Na2SrSnCl6 (R3)

The starting structure is a calculated one from the Alexandria database (agm004958520).

Method
Our DFT code relaxed the cell in HSE06, with our DFT code's soft PAW datasets, plane waves to 420 eV, Gaussian smearing of 0.02 eV, and energies, forces and stresses corrected to twice the k-points along each axis by r2SCAN's change. A copy was also relaxed with r2SCAN (our DFT code) and the hybrid B3LYP+SOC (our DFT code).

Computing times, on virtual CPUs of a shared AMD EPYC server
Method | k-points | One run
HSE06 (our DFT code) | 3×3×3 | 90 s on 1 CPU
r2SCAN (our DFT code) | 5×5×5 | 97 s on 1 CPU
r2SCAN+rVV10 (our DFT code) | 5×5×5 | 38 s on 2 CPUs
TASK (VASP) | 5×5×5 | not given
B3LYP+SOC (our DFT code) | 2×2×2 | 2.7 min on 2 CPUs
HSE06+BSE (VASP) | 4×4×4 | not given
One run is the wall time to compute the 10-atom cell from scratch, at fixed geometry with those k-points, plus any analysis of its bands, orbitals and charges, which differs between methods. Semilocal runs correct the energies, forces and stresses of HSE06 (our DFT code) and B3LYP+SOC (our DFT code) for a coarse k-mesh, and a single run's time leaves them out. The time of a method with +BSE in its name includes its semilocal bands and screening, but not the run whose gap it borrows.

B3LYP is a global hybrid with parameters that were fitted to molecules.

Structure
The crystal is trigonal (R3). Its primitive cell in fractional coordinates:
a, b, c = 7.622, 7.622, 7.622 Å; α, β, γ = 56.61°, 56.61°, 56.61°
Na 0.0002 0.0002 0.0002
Na 0.5043 0.5043 0.5043
Cl 0.2071 0.6077 0.889
Cl 0.6077 0.889 0.2071
Cl 0.889 0.2071 0.6077
Cl 0.1086 0.6979 0.3899
Cl 0.6979 0.3899 0.1086
Cl 0.3899 0.1086 0.6979
Sr 0.7994 0.7994 0.7994
Sn 0.3022 0.3022 0.3022

Properties
Property | HSE06 | r2SCAN | B3LYP+SOC
Band gap (eV) | 4.72 | 4.10 | 5.07
Formation energy (eV/atom) | −1.870 | −2.005 | n/a
Volume per atom (Å³) | 28.86 | 28.23 | 29.89
Bulk modulus (GPa) | n/a | n/a | 21
Harmonic-mean electron mass (m_e) | n/a | 1.350 | n/a
Harmonic-mean hole mass (m_e) | n/a | 4.28 | n/a

In HSE06 the gap is direct. TASK in the program VASP disagrees on the harmonic-mean electron mass, giving 2.881 m_e. LDA in the program VASP disagrees on the volume per atom, giving 26.07 Å³. Excitons were added by the Bethe-Salpeter equation (HSE06+BSE, in VASP), on PBEsol bands moved rigidly to the gap of HSE06. In tests, such excitons' binding energies lay up to 35% above those of published calculations. The ions are held still. In a polar crystal their screening weakens the real binding, at times severalfold if it is well under 1 eV. The equation's k-mesh and limited bands can put its refractive index 5% off, or 10% near the absorption edge. HSE06's gap is often 1 to 3 eV too narrow in a wide-gap crystal, and about 1 eV in a thin film, which puts the excitons too low by as much, and an index up to 15% too high. In HSE06+BSE, the lowest direct exciton's binding energy is 0.89 eV, the lowest bright exciton's energy is 3.83 eV and the mean refractive index at 589 nm is 2.02. The binding energy counts from the smallest direct gap, and that exciton is bright.

Stability
At 0 K, HSE06 finds no imaginary vibration at the zone centre.